Relaxed structures: HfAu2

Hydrostatic pressure was applied to HfAu2. The atoms and the lattice relaxed at each pressure.

HfAu2 (I4/mmm), relaxed in PBE (SIESTA):
{"group": "I4/mmm", "cell": {"a": 3.552, "c": 8.889}, "sites": [["Au", "4e", 0, 0, 0.3329], ["Hf", "2a", 0, 0, 0]]}

HfAu2 (I4/mmm), at 2 GPa, relaxed in PBEsol (VASP):
{"group": "I4/mmm", "cell": {"a": 3.505, "c": 8.63}, "sites": [["Au", "4e", 0, 0, 0.3323], ["Hf", "2a", 0, 0, 0]]}

HfAu2 (I4/mmm), at 2 GPa, relaxed in r2SCAN (VASP):
{"group": "I4/mmm", "cell": {"a": 3.534, "c": 8.678}, "sites": [["Au", "4e", 0, 0, 0.3328], ["Hf", "2a", 0, 0, 0]]}

HfAu2 (I4/mmm), at 4 GPa, relaxed in PBEsol (VASP):
{"group": "I4/mmm", "cell": {"a": 3.491, "c": 8.609}, "sites": [["Au", "4e", 0, 0, 0.3322], ["Hf", "2a", 0, 0, 0]]}

HfAu2 (I4/mmm), at 4 GPa, relaxed in r2SCAN (VASP):
{"group": "I4/mmm", "cell": {"a": 3.519, "c": 8.657}, "sites": [["Au", "4e", 0, 0, 0.3327], ["Hf", "2a", 0, 0, 0]]}

HfAu2 (I4/mmm), at 8 GPa, relaxed in PBEsol (VASP):
{"group": "I4/mmm", "cell": {"a": 3.465, "c": 8.57}, "sites": [["Au", "4e", 0, 0, 0.332], ["Hf", "2a", 0, 0, 0]]}

HfAu2 (I4/mmm), at 8 GPa, relaxed in r2SCAN (VASP):
{"group": "I4/mmm", "cell": {"a": 3.492, "c": 8.617}, "sites": [["Au", "4e", 0, 0, 0.3325], ["Hf", "2a", 0, 0, 0]]}

HfAu2 (I4/mmm), at 8 GPa, relaxed in PBE (SIESTA):
{"group": "I4/mmm", "cell": {"a": 3.498, "c": 8.78}, "sites": [["Au", "4e", 0, 0, 0.3326], ["Hf", "2a", 0, 0, 0]]}
